Relaxed structures: Na2ZnPH

Films of Na2ZnPH were cut with (010) or (100) faces. Each has the bulk's composition, and bare surfaces. Indices refer to the conventional cell of the ordered crystal (P21/m). The in-plane lattice was held at the bulk's, and all atoms relaxed.

Na2ZnPH (P21/m), relaxed in PBEsol:
{"group": "P2_1/m", "cell": {"a": 6.27, "b": 3.977, "c": 7.057, "beta": 107.55}, "sites": [["H", "2e", 0.1628, 0.25, 0.1674], ["Na", "2e", 0.1093, 0.75, 0.3748], ["Na", "2e", 0.2657, 0.75, 0.9556], ["P", "2e", 0.3619, 0.25, 0.6761], ["Zn", "2e", 0.4293, 0.25, 0.3337]]}

Na2ZnPH (P21/m), relaxed in r2SCAN:
{"group": "P2_1/m", "cell": {"a": 6.257, "b": 4.0, "c": 7.1, "beta": 107.51}, "sites": [["H", "2e", 0.1606, 0.25, 0.1699], ["Na", "2e", 0.1118, 0.75, 0.3771], ["Na", "2e", 0.264, 0.75, 0.9544], ["P", "2e", 0.3629, 0.25, 0.6772], ["Zn", "2e", 0.4285, 0.25, 0.332]]}

Na2ZnPH (P21/m), relaxed in r2SCAN+D3(BJ)-ATM:
{"group": "P2_1/m", "cell": {"a": 6.209, "b": 3.982, "c": 7.028, "beta": 107.6}, "sites": [["H", "2e", 0.1582, 0.25, 0.1667], ["Na", "2e", 0.1113, 0.75, 0.3758], ["Na", "2e", 0.2618, 0.75, 0.9539], ["P", "2e", 0.3622, 0.25, 0.6778], ["Zn", "2e", 0.4274, 0.25, 0.3309]]}

The (010) surface of Na2ZnPH (P21/m), 9.9 Å film, relaxed in HSE06:
25
Lattice="7.1327 0 0 -1.9104 5.9923 0 0 0 20.9549" pbc="T T F"
Na 2.633 5.398 6.249
P 4.044 2.359 6.331
H 0.84 0.865 6.692
Zn 1.779 2.257 6.702
Na -1.191 4.495 6.681
Na 6.254 1.588 8.351
Zn 3.659 3.454 8.43
P 1.045 3.832 8.405
H 4.294 5.093 8.561
Na 2.635 0.575 8.67
H 0.954 0.975 10.477
P 4.133 2.23 10.477
Zn 1.563 2.601 10.477
Na -1.088 4.382 10.477
Na 2.924 5.356 10.477
Na 2.635 0.575 12.285
H 4.294 5.093 12.394
Zn 3.659 3.454 12.525
P 1.045 3.832 12.55
Na 6.254 1.588 12.604
H 0.84 0.865 14.263
Zn 1.779 2.257 14.253
Na -1.191 4.495 14.274
P 4.044 2.359 14.624
Na 2.633 5.398 14.706

The (010) surface of Na2ZnPH (P21/m), 9.9 Å film, relaxed in PBEsol:
25
Lattice="7.0575 -0.0002 0 -1.8904 5.9779 0 0 0 20.9549" pbc="T T F"
Na 2.615 5.367 6.284
P 3.999 2.348 6.366
H 0.826 0.886 6.747
Na -1.164 4.472 6.703
Zn 1.755 2.273 6.756
Na 6.198 1.584 8.395
P 1.048 3.833 8.439
Zn 3.623 3.44 8.45
H 4.272 5.052 8.581
Na 2.581 0.578 8.68
H 0.902 1.006 10.477
P 4.078 2.221 10.477
Zn 1.551 2.597 10.477
Na -1.09 4.371 10.477
Na 2.882 5.332 10.477
Na 2.581 0.578 12.275
H 4.272 5.052 12.373
Zn 3.623 3.44 12.505
P 1.048 3.833 12.516
Na 6.198 1.584 12.56
H 0.826 0.886 14.208
Zn 1.755 2.273 14.199
Na -1.164 4.472 14.252
P 3.999 2.348 14.589
Na 2.615 5.367 14.671

The (010) surface of Na2ZnPH (P21/m), 9.9 Å film, relaxed in r2SCAN:
25
Lattice="7.1015 0.0115 0 -1.8923 5.9637 0 0 0 20.9549" pbc="T T F"
Na 2.631 5.344 6.256
P 4.025 2.354 6.352
H 0.853 0.882 6.731
Zn 1.777 2.266 6.744
Na -1.171 4.474 6.69
Na 6.236 1.587 8.371
Zn 3.659 3.446 8.44
P 1.049 3.823 8.428
H 4.286 5.063 8.567
Na 2.611 0.591 8.671
H 0.94 0.988 10.477
P 4.112 2.228 10.477
Zn 1.555 2.59 10.477
Na -1.089 4.374 10.477
Na 2.898 5.314 10.477
Na 2.611 0.591 12.284
H 4.286 5.063 12.388
Zn 3.659 3.446 12.515
P 1.049 3.823 12.527
Na 6.236 1.587 12.584
H 0.853 0.882 14.224
Zn 1.777 2.266 14.211
Na -1.171 4.474 14.265
P 4.025 2.354 14.603
Na 2.631 5.344 14.699

The (010) surface of Na2ZnPH (P21/m), 9.9 Å film, relaxed in r2SCAN+D3(BJ)-ATM:
25
Lattice="7.028 0.0028 0 -1.8799 5.9172 0 0 0 20.9549" pbc="T T F"
Na 2.62 5.301 6.261
P 3.987 2.327 6.358
H 0.811 0.866 6.725
Zn 1.741 2.239 6.74
Na -1.149 4.443 6.689
Na 6.165 1.557 8.393
Zn 3.621 3.421 8.444
P 1.034 3.79 8.436
H 4.254 5.029 8.578
Na 2.578 0.586 8.672
H 0.909 0.962 10.477
P 4.074 2.2 10.477
Zn 1.528 2.558 10.477
Na -1.084 4.359 10.477
Na 2.862 5.27 10.477
Na 2.578 0.586 12.282
H 4.254 5.029 12.377
Zn 3.621 3.421 12.51
P 1.034 3.79 12.519
Na 6.165 1.557 12.561
H 0.811 0.866 14.23
Zn 1.741 2.239 14.214
Na -1.149 4.443 14.266
P 3.987 2.327 14.597
Na 2.62 5.301 14.694

The (100) surface of Na2ZnPH (P21/m), 12.0 Å film, relaxed in HSE06:
20
Lattice="4.0224 0 0 0 7.1327 0 0 0 23.6494" pbc="T T F"
Na 3.017 2.633 6.543
H 1.006 0.956 6.754
Na 3.017 6.255 7.476
P 1.006 4.154 8.001
Zn 1.006 1.559 8.38
Zn 3.017 3.665 9.282
P 3.017 1.085 9.645
Na 1.006 6.059 10.248
H 3.017 4.316 10.894
Na 1.006 2.732 11.172
Na 3.017 0.58 12.477
H 1.006 6.128 12.755
Na 3.017 4.385 13.401
P 1.006 2.227 14.004
Zn 1.006 6.78 14.367
Zn 3.017 1.753 15.269
P 3.017 6.291 15.648
Na 1.006 4.189 16.173
H 3.017 2.356 16.896
Na 1.006 0.679 17.106

The (100) surface of Na2ZnPH (P21/m), 12.0 Å film, relaxed in PBEsol:
20
Lattice="3.9774 0 0 0 7.0575 0 0 0 23.6494" pbc="T T F"
Na 2.983 2.595 6.557
H 0.994 0.927 6.8
Na 2.983 6.209 7.482
P 0.994 4.109 8.01
Zn 0.994 1.551 8.401
Zn 2.983 3.634 9.282
P 2.983 1.089 9.657
Na 0.994 5.991 10.248
H 2.983 4.303 10.871
Na 0.994 2.726 11.172
Na 2.983 0.55 12.477
H 0.994 6.032 12.778
Na 2.983 4.344 13.402
P 0.994 2.188 13.992
Zn 0.994 6.701 14.367
Zn 2.983 1.725 15.248
P 2.983 6.226 15.639
Na 0.994 4.125 16.167
H 2.983 2.35 16.849
Na 0.994 0.682 17.093

The (100) surface of Na2ZnPH (P21/m), 12.0 Å film, relaxed in r2SCAN:
20
Lattice="3.9997 0 0 0 7.1015 0 0 0 23.6494" pbc="T T F"
Na 3 2.6 6.572
H 1 0.939 6.793
Na 3 6.231 7.484
P 1 4.128 8.023
Zn 1 1.542 8.4
Zn 3 3.659 9.289
P 3 1.084 9.654
Na 1 6.03 10.259
H 3 4.303 10.883
Na 1 2.729 11.158
Na 3 0.568 12.492
H 1 6.096 12.766
Na 3 4.369 13.391
P 1 2.214 13.995
Zn 1 6.74 14.361
Zn 3 1.755 15.249
P 3 6.271 15.626
Na 1 4.168 16.165
H 3 2.358 16.856
Na 1 0.698 17.078

The (100) surface of Na2ZnPH (P21/m), 12.0 Å film, relaxed in r2SCAN+D3(BJ)-ATM:
20
Lattice="3.9827 0 0 0 7.028 0 0 0 23.6494" pbc="T T F"
Na 2.987 2.569 6.59
H 0.996 0.91 6.814
Na 2.987 6.172 7.5
P 0.996 4.091 8.038
Zn 0.996 1.523 8.419
Zn 2.987 3.624 9.306
P 2.987 1.066 9.675
Na 0.996 5.963 10.28
H 2.987 4.277 10.894
Na 0.996 2.708 11.165
Na 2.987 0.555 12.485
H 0.996 6.014 12.755
Na 2.987 4.328 13.369
P 0.996 2.197 13.974
Zn 0.996 6.668 14.344
Zn 2.987 1.741 15.23
P 2.987 6.201 15.612
Na 0.996 4.119 16.15
H 2.987 2.353 16.835
Na 0.996 0.694 17.06
